Relaxed structures: Ni2GeSi

In Ni2GeSi, every Ni atom was replaced by Ir or Pt. Each began in the structure of Ni2GeSi, and the atoms and the lattice relaxed within its symmetry.

Ni2GeSi (P4/nmm), relaxed in r2SCAN (VASP):
{"group": "P4/nmm", "origin": 2, "cell": {"a": 3.2, "c": 9.495}, "sites": [["Ge", "2c", 0.25, 0.25, 0.9152], ["Ni", "2c", 0.25, 0.25, 0.1806], ["Ni", "2c", 0.25, 0.25, 0.664], ["Si", "2c", 0.25, 0.25, 0.4224]]}

Ni2GeSi (P4/nmm), relaxed in LDA (VASP):
{"group": "P4/nmm", "origin": 2, "cell": {"a": 3.164, "c": 9.471}, "sites": [["Ge", "2c", 0.25, 0.25, 0.9138], ["Ni", "2c", 0.25, 0.25, 0.1812], ["Ni", "2c", 0.25, 0.25, 0.6637], ["Si", "2c", 0.25, 0.25, 0.4215]]}

Ni2GeSi (P4/nmm), relaxed in mBEEF (VASP):
{"group": "P4/nmm", "origin": 2, "cell": {"a": 3.179, "c": 9.481}, "sites": [["Ge", "2c", 0.25, 0.25, 0.9153], ["Ni", "2c", 0.25, 0.25, 0.1802], ["Ni", "2c", 0.25, 0.25, 0.6635], ["Si", "2c", 0.25, 0.25, 0.4212]]}

Ir2GeSi (P4/nmm), unstable to distortion according to a learned potential, relaxed in PBEsol (Quantum ESPRESSO):
{"group": "P4/nmm", "origin": 2, "cell": {"a": 3.3, "c": 10.491}, "sites": [["Ge", "2c", 0.25, 0.25, 0.9195], ["Ir", "2c", 0.25, 0.25, 0.1641], ["Ir", "2c", 0.25, 0.25, 0.6521], ["Si", "2c", 0.25, 0.25, 0.4239]]}

Ir2GeSi (P4/nmm), unstable to distortion according to a learned potential, relaxed in LDA (VASP):
{"group": "P4/nmm", "origin": 2, "cell": {"a": 3.302, "c": 10.441}, "sites": [["Ge", "2c", 0.25, 0.25, 0.9187], ["Ir", "2c", 0.25, 0.25, 0.1642], ["Ir", "2c", 0.25, 0.25, 0.652], ["Si", "2c", 0.25, 0.25, 0.423]]}

Ir2GeSi (P4/nmm), unstable to distortion according to a learned potential, relaxed in mBEEF (VASP):
{"group": "P4/nmm", "origin": 2, "cell": {"a": 3.278, "c": 10.412}, "sites": [["Ge", "2c", 0.25, 0.25, 0.9199], ["Ir", "2c", 0.25, 0.25, 0.1637], ["Ir", "2c", 0.25, 0.25, 0.6524], ["Si", "2c", 0.25, 0.25, 0.4232]]}

Pt2GeSi (P4/nmm), relaxed in PBEsol (Quantum ESPRESSO):
{"group": "P4/nmm", "origin": 2, "cell": {"a": 3.452, "c": 10.046}, "sites": [["Ge", "2c", 0.25, 0.25, 0.9144], ["Pt", "2c", 0.25, 0.25, 0.1735], ["Pt", "2c", 0.25, 0.25, 0.655], ["Si", "2c", 0.25, 0.25, 0.417]]}

Pt2GeSi (P4/nmm), relaxed in LDA (VASP):
{"group": "P4/nmm", "origin": 2, "cell": {"a": 3.447, "c": 10.02}, "sites": [["Ge", "2c", 0.25, 0.25, 0.914], ["Pt", "2c", 0.25, 0.25, 0.1733], ["Pt", "2c", 0.25, 0.25, 0.6548], ["Si", "2c", 0.25, 0.25, 0.4165]]}

Pt2GeSi (P4/nmm), relaxed in mBEEF (VASP):
{"group": "P4/nmm", "origin": 2, "cell": {"a": 3.447, "c": 9.934}, "sites": [["Ge", "2c", 0.25, 0.25, 0.9138], ["Pt", "2c", 0.25, 0.25, 0.1727], ["Pt", "2c", 0.25, 0.25, 0.6552], ["Si", "2c", 0.25, 0.25, 0.4164]]}

Pt2GeSi (P4/nmm), held on the lattice of Ni2GeSi, relaxed in r2SCAN (VASP):
{"group": "P4/nmm", "origin": 2, "cell": {"a": 3.2, "c": 9.496}, "sites": [["Ge", "2c", 0.25, 0.25, 0.9213], ["Pt", "2c", 0.25, 0.25, 0.1744], ["Pt", "2c", 0.25, 0.25, 0.6603], ["Si", "2c", 0.25, 0.25, 0.4227]]}

Pt2GeSi (P4/nmm), held on the lattice of Ni2GeSi, relaxed in PBEsol (Quantum ESPRESSO):
{"group": "P4/nmm", "origin": 2, "cell": {"a": 3.181, "c": 9.527}, "sites": [["Ge", "2c", 0.25, 0.25, 0.9218], ["Pt", "2c", 0.25, 0.25, 0.1755], ["Pt", "2c", 0.25, 0.25, 0.6608], ["Si", "2c", 0.25, 0.25, 0.4232]]}

Pt2GeSi (P4/nmm), held on the lattice of Ni2GeSi, relaxed in LDA (VASP):
{"group": "P4/nmm", "origin": 2, "cell": {"a": 3.164, "c": 9.471}, "sites": [["Ge", "2c", 0.25, 0.25, 0.9219], ["Pt", "2c", 0.25, 0.25, 0.1759], ["Pt", "2c", 0.25, 0.25, 0.6608], ["Si", "2c", 0.25, 0.25, 0.4233]]}

Pt2GeSi (P4/nmm), held on the lattice of Ni2GeSi, relaxed in mBEEF (VASP):
{"group": "P4/nmm", "origin": 2, "cell": {"a": 3.179, "c": 9.481}, "sites": [["Ge", "2c", 0.25, 0.25, 0.9206], ["Pt", "2c", 0.25, 0.25, 0.1743], ["Pt", "2c", 0.25, 0.25, 0.6612], ["Si", "2c", 0.25, 0.25, 0.4224]]}
